Relaxed structures: CaZnAs

Films of CaZnAs with (010) faces were cut to different thicknesses. Each has the bulk's composition, and bare surfaces. Indices refer to the conventional cell of the ordered crystal (C2/m). The in-plane lattice was held at the bulk's, and all atoms relaxed.

CaZnAs (C2/m), relaxed in r2SCAN+rVV10:
{"group": "C2/m", "cell": {"a": 10.006, "b": 4.198, "c": 6.494, "beta": 100.38}, "sites": [["As", "4i", 0.1743, 0, 0.7482], ["Ca", "4i", 0.1209, 0, 0.2839], ["Zn", "4i", 0.1111, 0.5, 0.9333]]}

The (010) surface of CaZnAs (C2/m), 4.2 Å film, relaxed in HSE06:
12
Lattice="6.6282 0.0024 0 -1.8369 9.8942 0 0 0 15.0951" pbc="T T F"
As 1.012 3.218 6.488
As 3.779 6.678 6.488
Zn 6.175 1.155 6.639
Ca 3.874 3.803 6.627
Ca 0.918 6.094 6.627
Zn -1.384 8.742 6.639
Ca 1.836 1.147 8.468
Zn -0.465 3.795 8.456
Zn 5.257 6.102 8.456
Ca 2.955 8.75 8.468
As 4.698 1.731 8.607
As 0.094 8.165 8.607

The (010) surface of CaZnAs (C2/m), 4.2 Å film, relaxed in PBEsol:
12
Lattice="6.4429 0.0003 0 -1.7888 9.7976 0 0 0 15.0951" pbc="T T F"
As 0.961 3.192 6.452
As 3.693 6.606 6.452
Ca 3.81 3.745 6.592
Ca 0.844 6.053 6.592
Zn 5.992 1.124 6.655
Zn -1.338 8.674 6.655
Zn -0.443 3.775 8.44
Zn 5.097 6.023 8.44
Ca 1.739 1.154 8.503
Ca 2.915 8.643 8.503
As 4.588 1.707 8.643
As 0.066 8.091 8.643

The (010) surface of CaZnAs (C2/m), 4.2 Å film, relaxed in r2SCAN:
12
Lattice="6.534 0.0059 0 -1.8056 9.8696 0 0 0 15.0951" pbc="T T F"
As 0.977 3.212 6.467
As 3.751 6.664 6.467
Ca 3.845 3.783 6.59
Ca 0.883 6.093 6.59
Zn 6.096 1.138 6.656
Zn -1.367 8.737 6.656
Zn -0.465 3.802 8.439
Zn 5.193 6.073 8.439
Ca 1.786 1.158 8.505
Ca 2.942 8.717 8.505
As 4.654 1.729 8.628
As 0.074 8.147 8.628

The (010) surface of CaZnAs (C2/m), 4.2 Å film, relaxed in r2SCAN+rVV10:
12
Lattice="6.4936 0.001 0 -1.8016 9.8426 0 0 0 15.0951" pbc="T T F"
As 0.961 3.209 6.46
As 3.731 6.635 6.46
Zn 6.056 1.129 6.646
Ca 3.832 3.759 6.577
Ca 0.86 6.084 6.577
Zn -1.364 8.714 6.646
Zn -0.463 3.793 8.449
Zn 5.155 6.051 8.449
Ca 1.76 1.163 8.518
Ca 2.932 8.681 8.518
As 4.632 1.713 8.635
As 0.06 8.13 8.635

The (010) surface of CaZnAs (C2/m), 6.3 Å film, relaxed in HSE06:
18
Lattice="6.6282 0.0024 0 -1.8369 9.8942 0 0 0 17.1903" pbc="T T F"
As 0.977 3.257 6.366
As 3.814 6.64 6.366
Zn 6.339 1.188 6.54
Ca 4.066 3.789 6.543
Ca 0.725 6.108 6.543
Zn -1.548 8.708 6.54
Ca 1.855 1.261 8.595
As 4.704 1.723 8.595
Zn -0.163 3.85 8.595
Zn 4.954 6.046 8.595
As 0.087 8.173 8.595
Ca 2.936 8.636 8.595
Ca 4.066 3.789 10.647
Ca 0.725 6.108 10.647
Zn 6.339 1.188 10.651
Zn -1.548 8.708 10.651
As 0.977 3.257 10.824
As 3.814 6.64 10.824

The (010) surface of CaZnAs (C2/m), 6.3 Å film, relaxed in PBEsol:
18
Lattice="6.4429 0.0003 0 -1.7888 9.7976 0 0 0 17.1903" pbc="T T F"
As 0.923 3.229 6.375
As 3.732 6.569 6.375
Ca 3.987 3.738 6.548
Ca 0.667 6.06 6.548
Zn 6.133 1.158 6.559
Zn -1.479 8.64 6.559
Ca 1.758 1.244 8.595
As 4.59 1.702 8.595
Zn -0.156 3.837 8.595
Zn 4.81 5.961 8.595
As 0.064 8.096 8.595
Ca 2.896 8.554 8.595
Zn 6.133 1.158 10.631
Ca 3.987 3.738 10.643
Ca 0.667 6.06 10.643
Zn -1.479 8.64 10.631
As 0.923 3.229 10.815
As 3.732 6.569 10.815

The (010) surface of CaZnAs (C2/m), 6.3 Å film, relaxed in r2SCAN:
18
Lattice="6.534 0.0059 0 -1.8056 9.8696 0 0 0 17.1903" pbc="T T F"
As 0.94 3.246 6.373
As 3.789 6.63 6.373
Ca 4.033 3.773 6.53
Ca 0.696 6.103 6.53
Zn 6.241 1.173 6.562
Zn -1.513 8.702 6.562
Ca 1.808 1.252 8.595
As 4.646 1.723 8.595
Zn -0.164 3.866 8.595
Zn 4.893 6.009 8.595
As 0.083 8.153 8.595
Ca 2.92 8.623 8.595
Zn 6.241 1.173 10.628
Zn -1.513 8.702 10.628
Ca 4.033 3.773 10.66
Ca 0.696 6.103 10.66
As 0.94 3.246 10.817
As 3.789 6.63 10.817

The (010) surface of CaZnAs (C2/m), 6.3 Å film, relaxed in r2SCAN+rVV10:
18
Lattice="6.4936 0.001 0 -1.8016 9.8426 0 0 0 17.1903" pbc="T T F"
As 0.931 3.237 6.375
As 3.761 6.606 6.375
Ca 4.008 3.754 6.529
Ca 0.684 6.089 6.529
Zn 6.194 1.164 6.564
Zn -1.502 8.68 6.564
Ca 1.787 1.245 8.595
As 4.618 1.713 8.595
Zn -0.165 3.859 8.595
Zn 4.857 5.985 8.595
As 0.074 8.131 8.595
Ca 2.905 8.598 8.595
Zn 6.194 1.164 10.627
Zn -1.502 8.68 10.627
Ca 4.008 3.754 10.662
Ca 0.684 6.089 10.662
As 0.931 3.237 10.815
As 3.761 6.606 10.815

The (010) surface of CaZnAs (C2/m), 8.4 Å film, relaxed in HSE06:
24
Lattice="6.6282 0.0024 0 -1.8369 9.8942 0 0 0 19.2854" pbc="T T F"
As 0.934 3.256 6.417
As 3.857 6.641 6.417
Ca 4.012 3.792 6.532
Ca 0.78 6.104 6.532
Zn 6.27 1.177 6.578
Zn -1.479 8.72 6.578
As 4.616 1.75 8.517
As 0.176 8.146 8.517
Ca 1.753 1.199 8.634
Zn -0.248 3.832 8.611
Zn 5.039 6.065 8.611
Ca 3.038 8.697 8.634
Zn 5.958 1.118 10.674
Ca 3.957 3.75 10.651
Ca 0.834 6.147 10.651
Zn -1.166 8.779 10.674
As 1.094 3.199 10.768
As 3.697 6.698 10.768
Zn -0.56 3.773 12.707
Zn 5.351 6.124 12.707
Ca 1.698 1.157 12.753
Ca 3.093 8.739 12.753
As 4.775 1.694 12.869
As 0.016 8.203 12.869

The (010) surface of CaZnAs (C2/m), 8.4 Å film, relaxed in PBEsol:
24
Lattice="6.4429 0.0003 0 -1.7888 9.7976 0 0 0 19.2854" pbc="T T F"
As 0.894 3.23 6.414
As 3.76 6.568 6.414
Ca 3.94 3.736 6.541
Ca 0.714 6.062 6.541
Zn 6.089 1.149 6.586
Zn -1.435 8.649 6.586
As 4.509 1.723 8.544
As 0.145 8.075 8.544
Zn -0.234 3.816 8.596
Zn 4.888 5.982 8.596
Ca 1.662 1.184 8.653
Ca 2.992 8.613 8.653
Ca 3.887 3.715 10.633
Ca 0.767 6.083 10.633
Zn 5.782 1.083 10.69
As 1.039 3.176 10.741
As 3.615 6.622 10.741
Zn -1.128 8.715 10.69
Ca 1.608 1.163 12.744
Zn -0.541 3.75 12.699
Zn 5.195 6.047 12.699
Ca 3.046 8.635 12.744
As 4.654 1.669 12.871
As 0 8.129 12.871

The (010) surface of CaZnAs (C2/m), 8.4 Å film, relaxed in r2SCAN:
24
Lattice="6.534 0.0059 0 -1.8056 9.8696 0 0 0 19.2854" pbc="T T F"
As 0.907 3.249 6.408
As 3.821 6.626 6.408
Ca 3.984 3.771 6.518
Ca 0.744 6.104 6.518
Zn 6.191 1.164 6.584
Zn -1.463 8.711 6.584
As 4.572 1.743 8.534
As 0.156 8.133 8.534
Ca 1.708 1.197 8.642
Zn -0.242 3.845 8.596
Zn 4.971 6.03 8.596
Ca 3.02 8.678 8.642
Ca 3.923 3.744 10.643
Ca 0.805 6.132 10.643
Zn 5.874 1.095 10.69
Zn -1.145 8.78 10.69
As 1.059 3.198 10.752
As 3.669 6.677 10.752
Zn -0.56 3.776 12.702
Zn 5.289 6.099 12.702
Ca 1.647 1.17 12.767
Ca 3.081 8.706 12.767
As 4.724 1.691 12.878
As 0.004 8.184 12.878

The (010) surface of CaZnAs (C2/m), 8.4 Å film, relaxed in r2SCAN+rVV10:
24
Lattice="6.4936 0.001 0 -1.8016 9.8426 0 0 0 19.2854" pbc="T T F"
As 0.898 3.241 6.409
As 3.794 6.602 6.409
Ca 3.961 3.751 6.517
Ca 0.731 6.093 6.517
Zn 6.148 1.155 6.587
Zn -1.456 8.689 6.587
As 4.544 1.732 8.54
As 0.148 8.111 8.54
Ca 1.689 1.191 8.647
Zn -0.241 3.837 8.595
Zn 4.933 6.007 8.595
Ca 3.003 8.652 8.647
Ca 3.904 3.731 10.639
Ca 0.788 6.113 10.639
Zn 5.834 1.085 10.69
As 1.048 3.19 10.746
As 3.644 6.654 10.746
Zn -1.142 8.758 10.69
Zn -0.555 3.768 12.699
Zn 5.247 6.076 12.699
Ca 1.632 1.172 12.768
Ca 3.06 8.672 12.768
As 4.695 1.681 12.876
As -0.003 8.163 12.876

The (010) surface of CaZnAs (C2/m), 10.5 Å film, relaxed in HSE06:
30
Lattice="6.6282 0.0024 0 -1.8369 9.8942 0 0 0 21.3805" pbc="T T F"
As 0.947 3.257 6.372
As 3.844 6.639 6.372
Ca 4.026 3.787 6.53
Ca 0.766 6.109 6.53
Zn 6.291 1.18 6.551
Zn -1.499 8.717 6.551
As 4.653 1.734 8.539
As 0.138 8.162 8.539
Ca 1.781 1.215 8.603
Zn -0.214 3.841 8.569
Zn 5.005 6.056 8.569
Ca 3.01 8.681 8.603
Zn 6.033 1.145 10.69
As 1.112 3.2 10.69
Ca 4.073 3.771 10.69
Ca 0.718 6.126 10.69
As 3.68 6.696 10.69
Zn -1.241 8.751 10.69
Ca 1.781 1.215 12.778
As 4.653 1.734 12.842
Zn -0.214 3.841 12.811
Zn 5.005 6.056 12.811
As 0.138 8.162 12.842
Ca 3.01 8.681 12.778
Zn 6.291 1.18 14.83
Zn -1.499 8.717 14.83
Ca 4.026 3.787 14.851
Ca 0.766 6.109 14.851
As 0.947 3.257 15.009
As 3.844 6.639 15.009

The (010) surface of CaZnAs (C2/m), 10.5 Å film, relaxed in PBEsol:
30
Lattice="6.4429 0.0003 0 -1.7888 9.7976 0 0 0 21.3805" pbc="T T F"
As 0.9 3.232 6.391
As 3.754 6.566 6.391
Ca 3.951 3.734 6.548
Ca 0.703 6.064 6.548
Zn 6.099 1.15 6.578
Zn -1.445 8.648 6.578
Ca 1.687 1.2 8.626
As 4.537 1.711 8.565
Zn -0.207 3.824 8.577
Zn 4.861 5.974 8.577
As 0.117 8.086 8.565
Ca 2.967 8.598 8.626
Zn 5.854 1.112 10.69
As 1.062 3.175 10.69
Ca 3.995 3.733 10.69
Ca 0.659 6.065 10.69
As 3.592 6.623 10.69
Zn -1.199 8.686 10.69
Ca 1.687 1.2 12.755
As 4.537 1.711 12.816
Zn -0.207 3.824 12.804
Zn 4.861 5.974 12.804
As 0.117 8.086 12.816
Ca 2.967 8.598 12.755
Zn 6.099 1.15 14.803
Ca 3.951 3.734 14.833
Ca 0.703 6.064 14.833
Zn -1.445 8.648 14.803
As 0.9 3.232 14.99
As 3.754 6.566 14.99

The (010) surface of CaZnAs (C2/m), 10.5 Å film, relaxed in r2SCAN:
30
Lattice="6.534 0.0059 0 -1.8056 9.8696 0 0 0 21.3805" pbc="T T F"
As 0.917 3.25 6.377
As 3.812 6.625 6.377
Ca 3.996 3.768 6.519
Ca 0.732 6.107 6.519
Zn 6.205 1.166 6.564
Zn -1.477 8.71 6.564
As 4.602 1.729 8.549
As 0.126 8.147 8.549
Ca 1.735 1.213 8.61
Zn -0.213 3.854 8.567
Zn 4.941 6.021 8.567
Ca 2.994 8.662 8.61
Zn 5.945 1.125 10.69
As 1.078 3.198 10.69
Ca 4.037 3.761 10.69
Ca 0.691 6.114 10.69
As 3.65 6.678 10.69
Zn -1.217 8.751 10.69
Ca 1.735 1.213 12.771
As 4.602 1.729 12.831
Zn -0.213 3.854 12.814
Zn 4.941 6.021 12.814
As 0.126 8.147 12.831
Ca 2.994 8.662 12.771
Zn 6.205 1.166 14.816
Zn -1.477 8.71 14.816
Ca 3.996 3.768 14.862
Ca 0.732 6.107 14.862
As 0.917 3.25 15.004
As 3.812 6.625 15.004

The (010) surface of CaZnAs (C2/m), 10.5 Å film, relaxed in r2SCAN+rVV10:
30
Lattice="6.4936 0.001 0 -1.8016 9.8426 0 0 0 21.3805" pbc="T T F"
As 0.907 3.242 6.384
As 3.785 6.602 6.384
Ca 3.973 3.748 6.522
Ca 0.719 6.095 6.522
Zn 6.159 1.156 6.574
Zn -1.467 8.687 6.574
Ca 1.716 1.207 8.617
As 4.573 1.72 8.558
Zn -0.212 3.846 8.573
Zn 4.904 5.997 8.573
As 0.119 8.124 8.558
Ca 2.976 8.637 8.617
Zn 5.903 1.115 10.69
As 1.071 3.189 10.69
Ca 4.012 3.748 10.69
Ca 0.68 6.095 10.69
As 3.621 6.655 10.69
Zn -1.211 8.728 10.69
Ca 1.716 1.207 12.763
As 4.573 1.72 12.822
Zn -0.212 3.846 12.807
Zn 4.904 5.997 12.807
As 0.119 8.124 12.822
Ca 2.976 8.637 12.763
Zn 6.159 1.156 14.807
Zn -1.467 8.687 14.807
Ca 3.973 3.748 14.859
Ca 0.719 6.095 14.859
As 0.907 3.242 14.997
As 3.785 6.602 14.997
